Relaxed structures: GeSc2Te4

Films of GeSc2Te4 with (100) faces were cut to different thicknesses. Each has the bulk's composition, and bare surfaces. Indices refer to the conventional cell of the ordered crystal (I-4m2). The in-plane lattice was held at the bulk's, and all atoms relaxed.

GeSc2Te4 (I-4m2), relaxed in HSE06:
{"group": "I-4m2", "cell": {"a": 5.89, "c": 11.66}, "sites": [["Ge", "2a", 0, 0, 0], ["Sc", "2b", 0, 0, 0.5], ["Sc", "2d", 0, 0.5, 0.75], ["Te", "4e", 0, 0, 0.254], ["Te", "4f", 0, 0.5, 0.501]]}

The (100) surface of GeSc2Te4 (I-4m2), 5.8 Å film, relaxed in HSE06:
14
Lattice="5.8897 0 0 0 11.6604 0 0 0 15.9123" pbc="T T F"
Te 2.945 2.716 6.08
Te 0 5.698 6.191
Te 2.945 8.88 6.367
Ge 2.945 6.045 6.481
Te 0 0.006 6.704
Sc 0 2.874 6.794
Sc 2.945 0.016 6.94
Sc 0 5.846 8.972
Sc 2.945 8.704 9.119
Te 2.945 5.836 9.208
Ge 0 0.215 9.432
Te 0 3.05 9.546
Te 2.945 11.528 9.721
Te 0 8.547 9.833

The (100) surface of GeSc2Te4 (I-4m2), 8.7 Å film, relaxed in HSE06:
21
Lattice="5.8897 0 0 0 11.6604 0 0 0 18.8247" pbc="T T F"
Te 2.945 2.766 5.962
Te 0 0.027 6.372
Te 0 5.709 6.474
Te 2.945 8.872 6.503
Sc 2.945 0.022 6.584
Sc 0 2.874 6.642
Ge 2.945 6.186 6.627
Te 2.945 0.026 9.412
Te 0 2.871 9.412
Sc 0 5.78 9.412
Te 2.945 5.783 9.412
Te 0 8.636 9.412
Sc 2.945 8.725 9.412
Ge 0 11.465 9.412
Sc 2.945 0.022 12.241
Sc 0 2.874 12.183
Ge 2.945 6.186 12.198
Te 2.945 8.872 12.322
Te 0 5.709 12.351
Te 0 0.027 12.453
Te 2.945 2.766 12.862

The (100) surface of GeSc2Te4 (I-4m2), 11.6 Å film, relaxed in HSE06:
28
Lattice="5.8897 0 0 0 11.6604 0 0 0 21.737" pbc="T T F"
Te 2.945 2.732 5.997
Te 0 5.714 6.299
Te 0 0.026 6.412
Te 2.945 8.887 6.4
Ge 2.945 6.101 6.486
Sc 2.945 0.003 6.724
Sc 0 2.905 6.739
Sc 0 5.829 9.138
Te 2.945 5.849 9.215
Sc 2.945 8.74 9.245
Ge 0 11.539 9.162
Te 0 8.691 9.422
Te 0 2.951 9.476
Te 2.945 11.657 9.525
Te 0 5.827 12.212
Te 2.945 2.861 12.315
Te 2.945 8.781 12.261
Te 0 0.019 12.522
Sc 0 2.909 12.492
Sc 2.945 -0.001 12.599
Ge 2.945 5.709 12.575
Sc 0 5.833 15.013
Sc 2.945 8.735 14.998
Ge 0 0.27 15.251
Te 0 3.057 15.337
Te 2.945 5.856 15.326
Te 2.945 11.544 15.438
Te 0 8.562 15.74

The (100) surface of GeSc2Te4 (I-4m2), 11.6 Å film, relaxed in PBEsol:
28
Lattice="5.8243 0 0 0 11.5269 0 0 0 21.737" pbc="T T F"
Te 2.912 2.781 6.122
Te 0 5.655 6.335
Te 0 0.004 6.431
Te 2.912 8.785 6.45
Ge 2.912 5.977 6.594
Sc 2.912 0.022 6.795
Sc 0 2.863 6.785
Sc 0 5.774 9.157
Ge 0 11.46 9.181
Te 2.912 5.727 9.314
Sc 2.912 8.617 9.261
Te 0 2.891 9.512
Te 0 8.597 9.457
Te 2.912 0.006 9.566
Te 0 5.769 12.171
Te 2.912 8.655 12.225
Te 2.912 2.833 12.28
Te 0 11.491 12.423
Sc 0 2.854 12.476
Sc 2.912 0.011 12.58
Ge 2.912 5.696 12.556
Sc 0 5.786 14.942
Sc 2.912 8.627 14.952
Ge 0 0.214 15.143
Te 0 3.022 15.287
Te 2.912 5.768 15.306
Te 2.912 11.418 15.402
Te 0 8.545 15.615

The (100) surface of GeSc2Te4 (I-4m2), 11.6 Å film, relaxed in r2SCAN:
28
Lattice="5.9072 0 0 0 11.7048 0 0 0 21.737" pbc="T T F"
Te 2.954 2.739 5.97
Te 0 5.721 6.281
Te 0 0.014 6.392
Te 2.954 8.936 6.396
Ge 2.954 6.182 6.48
Sc 2.954 0.024 6.727
Sc 0 2.906 6.715
Sc 0 5.834 9.12
Ge 0 11.536 9.131
Te 2.954 5.88 9.198
Sc 2.954 8.774 9.254
Te 0 8.724 9.43
Te 0 2.961 9.459
Te 2.954 11.703 9.528
Te 0 5.85 12.209
Te 2.954 2.871 12.307
Te 2.954 8.813 12.278
Te 0 0.028 12.539
Sc 0 2.922 12.483
Ge 2.954 5.684 12.606
Sc 2.954 11.687 12.617
Sc 0 5.877 15.01
Sc 2.954 8.758 15.022
Ge 0 0.33 15.257
Te 0 3.083 15.341
Te 2.954 5.866 15.345
Te 2.954 11.573 15.456
Te 0 8.592 15.767

The (100) surface of GeSc2Te4 (I-4m2), 14.6 Å film, relaxed in HSE06:
35
Lattice="5.8897 0 0 0 11.6604 0 0 0 24.6493" pbc="T T F"
Te 2.945 2.745 5.935
Te 0 0.027 6.322
Te 0 5.725 6.4
Te 2.945 8.849 6.449
Sc 2.945 0 6.586
Ge 2.945 6.125 6.577
Sc 0 2.892 6.66
Ge 0 11.516 9.208
Sc 0 5.787 9.278
Sc 2.945 8.731 9.319
Te 2.945 0.001 9.394
Te 0 2.9 9.405
Te 2.945 5.808 9.354
Te 0 8.649 9.428
Te 0 0.006 12.325
Sc 2.945 0.111 12.325
Sc 0 2.88 12.325
Te 2.945 2.912 12.325
Te 0 5.775 12.325
Ge 2.945 6.112 12.325
Te 2.945 8.856 12.325
Te 0 2.9 15.245
Te 0 8.649 15.221
Te 2.945 0.001 15.255
Te 2.945 5.808 15.296
Sc 2.945 8.731 15.331
Sc 0 5.787 15.371
Ge 0 11.516 15.441
Sc 0 2.892 17.989
Sc 2.945 0 18.064
Ge 2.945 6.125 18.072
Te 0 5.725 18.249
Te 2.945 8.849 18.2
Te 0 0.027 18.327
Te 2.945 2.745 18.714

The (100) surface of GeSc2Te4 (I-4m2), 14.6 Å film, relaxed in r2SCAN:
35
Lattice="5.9072 0 0 0 11.7048 0 0 0 24.6493" pbc="T T F"
Te 2.954 2.754 5.913
Te 0 0.013 6.317
Te 0 5.729 6.389
Te 2.954 8.892 6.43
Sc 2.954 0.019 6.581
Sc 0 2.892 6.643
Ge 2.954 6.196 6.589
Ge 0 11.534 9.199
Sc 0 5.791 9.27
Sc 2.954 8.763 9.308
Te 0 2.897 9.394
Te 2.954 5.832 9.355
Te 0 8.675 9.425
Te 2.954 11.702 9.39
Te 0 0.006 12.325
Sc 2.954 0.13 12.325
Sc 0 2.89 12.325
Te 2.954 2.924 12.325
Te 0 5.788 12.325
Ge 2.954 6.19 12.325
Te 2.954 8.899 12.325
Te 0 8.675 15.224
Te 0 2.897 15.255
Te 2.954 5.832 15.294
Sc 2.954 8.763 15.342
Te 2.954 11.702 15.26
Sc 0 5.791 15.379
Ge 0 11.534 15.451
Sc 0 2.892 18.006
Sc 2.954 0.019 18.068
Ge 2.954 6.196 18.061
Te 2.954 8.892 18.219
Te 0 0.013 18.332
Te 0 5.729 18.26
Te 2.954 2.754 18.736
